Monoclinic GaAl3N2Sb2 from first principles

The starting structure is that of AlSb (P6_3mc), with 1/4 of the Al replaced by Ga and 1/2 of the Sb replaced by N in one ordered arrangement.

rev-vdW-DF2: plane-wave DFT (VASP), gave the structure

Computing times, on virtual CPUs of a shared Intel Xeon server
Method | k-points | One run
rev-vdW-DF2 (VASP) | 8×13×5 | 2.9 min on 2 CPUs
r2SCAN+rVV10 (VASP) | 8×13×5 | 3.2 min on 8 CPUs
MVS (VASP) | 8×13×5 | 4.4 min on 2 CPUs
sX-LDA (VASP) | 4×7×3 | 15 min on 16 CPUs
HSE06 (VASP) | 4×7×3 | 8.7 min on 16 CPUs
One run is the wall time to compute the 8-atom cell from scratch, at fixed geometry with those k-points, plus any analysis of its bands, orbitals and charges, which differs between methods.

A machine-learned potential finds that this structure, once disturbed, distorts and gains at least 20 meV per atom.

Property | rev-vdW-DF2
Formation energy (eV/atom) | −0.392
Volume per atom (Å³) | 18.48

It has no band gap in rev-vdW-DF2.

{"space_group": "Pm (No. 6)", "abc_angstrom": [5.293, 3.11, 8.984], "angles": [90, 90.45, 90], "sites": [["N", "1b", 0.8716, 0.5, 0.2992], ["N", "1a", 0.3845, 0, 0.2062], ["Al", "1b", 0.511, 0.5, 0.2981], ["Al", "1a", 0.4336, 0, 0.9944], ["Al", "1b", 0.9347, 0.5, 0.5078], ["Ga", "1a", 0.0051, 0, 0.1947], ["Sb", "1a", 0.9291, 0, 0.8934], ["Sb", "1b", 0.4308, 0.5, 0.6061]]}

Ga has 3 N at 1.95 to 2.01 and 1 Sb at 2.73 Å.